Relaxed structures: PtCu6In

In PtCu6In, every In atom was replaced by Al, Ga, Tl or Pb. Each began in the structure of PtCu6In, and the atoms and the lattice relaxed within its symmetry.

PtCu6Al (P-6m2), relaxed in PBEsol (VASP):
{"group": "P-6m2", "cell": {"a": 5.173, "c": 4.216}, "sites": [["Al", "1b", 0, 0, 0.5], ["Cu", "3j", 0.168, 0.336, 0], ["Cu", "3k", 0.0067, 0.5034, 0.5], ["Pt", "1e", "2/3", "1/3", 0]]}

PtCu6Ga (P-6m2), relaxed in PBEsol (VASP):
{"group": "P-6m2", "cell": {"a": 5.17, "c": 4.231}, "sites": [["Cu", "3j", 0.1685, 0.3369, 0], ["Cu", "3k", 0.0061, 0.503, 0.5], ["Ga", "1b", 0, 0, 0.5], ["Pt", "1e", "2/3", "1/3", 0]]}

PtCu6Tl (P-6m2), relaxed in PBEsol (VASP):
{"group": "P-6m2", "cell": {"a": 5.315, "c": 4.304}, "sites": [["Cu", "3j", 0.1774, 0.3548, 0], ["Cu", "3k", 0.0038, 0.5019, 0.5], ["Pt", "1e", "2/3", "1/3", 0], ["Tl", "1b", 0, 0, 0.5]]}

PtCu6Pb (P-6m2), relaxed in PBEsol (VASP):
{"group": "P-6m2", "cell": {"a": 5.377, "c": 4.286}, "sites": [["Cu", "3j", 0.1802, 0.3603, 0], ["Cu", "3k", 0.0043, 0.5021, 0.5], ["Pb", "1b", 0, 0, 0.5], ["Pt", "1e", "2/3", "1/3", 0]]}

PtCu6Al (P-6m2), held on the lattice of PtCu6In, relaxed in r2SCAN (VASP):
{"group": "P-6m2", "cell": {"a": 5.307, "c": 4.304}, "sites": [["Al", "1b", 0, 0, 0.5], ["Cu", "3j", 0.1676, 0.3352, 0], ["Cu", "3k", 0.0068, 0.5034, 0.5], ["Pt", "1e", "2/3", "1/3", 0]]}

PtCu6Al (P-6m2), held on the lattice of PtCu6In, relaxed in PBEsol (VASP):
{"group": "P-6m2", "cell": {"a": 5.278, "c": 4.283}, "sites": [["Al", "1b", 0, 0, 0.5], ["Cu", "3j", 0.1681, 0.3362, 0], ["Cu", "3k", 0.0058, 0.5029, 0.5], ["Pt", "1e", "2/3", "1/3", 0]]}
